Computed properties of Ti2FeSn3 (Cmmm)

Ti2FeSn3 was modelled from Mn2FeSn3 (Cmmm) by replacing Mn by Ti.

The geometry is from PBEsol (420 eV cutoff) under symmetry constraints. Values from the machine-learned potential SevenNet-0 follow a separate relaxation.

Computing times, on virtual CPUs of a shared Intel Xeon server
Method | k-points | One run
PBEsol | 8×8×8 | 2.5 min on 1 CPU
r2SCAN | 8×8×8 | 3.2 min on 1 CPU
SevenNet-0 | n/a | under 1 s on 1 CPU
PBEsol+DMFT (w2dynamics) | 8×8×8 | not given
One run is the wall time to compute the 6-atom cell from scratch, at fixed geometry with those k-points, plus any analysis of its bands, orbitals and charges, which differs between methods. DMFT's k-points and times are for primitive cells, which can have fewer atoms, and one run covers its bands and all the iterations of its loop.

The density of states is a broadened average over interpolated bands, and can be 20% or more from the value at the Fermi level itself. Bulk Ti2FeSn3 was computed with parallel spins. At its relaxed geometry under PBEsol, the lower of two antiparallel starts ends about 45 meV per magnetic atom lower, so the moment, gap and stability given are not the ground state's.

The crystal is orthorhombic (Cmmm). Its primitive cell in POSCAR format:
Ti2FeSn3
1.0
2.7985 -4.7457 0
2.7985 4.7457 0
0 0 4.5541
Ti Fe Sn
2 1 3
Direct
0 0.5 0
0.5 0 0
0 0 0
0.5 0.5 0
0.8393 0.1607 0.5
0.1607 0.8393 0.5

Formation energy (eV/atom): PBEsol gives −0.202, SevenNet-0 gives −0.262
Spin moment per atom (μB): PBEsol gives 0.17
Volume per atom (Å³): PBEsol gives 20.16, SevenNet-0 gives 20.92
Bulk modulus (GPa): PBEsol gives 98, SevenNet-0 gives 91
Density of states at E_F (states/eV per atom): PBEsol gives 0.76
Shear modulus (GPa): PBEsol gives 49, SevenNet-0 gives 28
Debye temperature from elasticity (K): PBEsol gives 322, SevenNet-0 gives 247
Highest phonon at Γ (cm⁻¹): PBEsol gives 296, SevenNet-0 gives 250

It has no band gap in PBEsol. The hybrid HSE12s in a DFT program has no result, as its electronic state failed the program's own checks. Dynamical mean-field theory (PBEsol+DMFT in w2dynamics; U = 6.6 eV and J = 0.82 eV on Fe d; U = 3.7 eV and J = 0.57 eV on Ti d) describes the paramagnet at 600 K. Such results depend on U and J. The paramagnet is a metal whose quasiparticles are damped, so its mass enhancement is rough. It has a mass enhancement of 2.0 and unscreened d moments of up to 1.2 μB.

At 0 K, PBEsol finds no imaginary vibration at the zone centre, though SevenNet-0 finds it unstable, with imaginary vibration at the zone centre (down to 44i cm⁻¹).